Monoclinic Cu2CdPbS3Te from first principles

This crystal was built from Ag2CdSnS3Te (Cm) by replacing Sn by Pb, then replacing Ag by Cu.

We optimised the atoms and lattice with plane-wave PBEsol in our DFT code, keeping the symmetry. We then ran MVS (VASP) on the result. For comparison we relaxed it with the machine-learned potential PET-OMat-S and r2SCAN (our DFT code).

Computing times, on virtual CPUs of a shared AMD EPYC server
Method | k-points | One run
PBEsol (our DFT code) | 7×7×6 | 2.2 min on 1 CPU
MVS (VASP) | 7×7×6 | not given
r2SCAN (our DFT code) | 7×7×6 | 2.2 min on 1 CPU
HSE06 (our DFT code) | 6×6×5 | 2.8 min on 6 CPUs
HISS (our DFT code) | 6×6×5 | 2.2 min on 6 CPUs
PET-OMat-S | n/a | under 1 s on 1 CPU
One run is the wall time to compute the 8-atom cell from scratch, at fixed geometry with those k-points, plus any analysis of its bands, orbitals and charges, which differs between methods.

The formation energy's elemental references include the S8 molecule. MVS is the meta-GGA “made very simple”, a forerunner of SCAN. The density of states is a broadened average over interpolated bands, and can be 20% or more from the value at the Fermi level itself.

Monoclinic, Cm (No. 8), with a = 8.063 Å, b = 8.154 Å, c = 6.990 Å, β = 125.2°
S 2a (0.871, 0, 0.769), 4b (0.345, 0.246, 0.184)
Cu 4b (0.000, 0.225, 0.997)
Cd 2a (0.489, 0, 0.454)
Pb 2a (0.966, 0, 0.468)
Te 2a (0.397, 0, 0.780)

At 0 K, PBEsol finds no imaginary vibration at the zone centre.

Formation energy (eV/atom): PBEsol gives −0.265, PET-OMat-S gives −0.270, r2SCAN gives −0.374
Volume per atom (Å³): PBEsol gives 23.47, PET-OMat-S gives 24.67, r2SCAN gives 24.13
Bulk modulus (GPa): PBEsol gives 62, PET-OMat-S gives 53, r2SCAN gives 59
Density of states at E_F (states/eV per atom): PBEsol gives 0.30, MVS gives 0.13, r2SCAN gives 0.25
Shear modulus (GPa): PBEsol gives 18, PET-OMat-S gives 18, r2SCAN gives 19
Debye temperature from elasticity (K): PBEsol gives 205, PET-OMat-S gives 203, r2SCAN gives 210
Highest phonon at Γ (cm⁻¹): PBEsol gives 284, PET-OMat-S gives 263, r2SCAN gives 280

It has no band gap in PBEsol, and the states at the Fermi level are mainly S p and Cu d.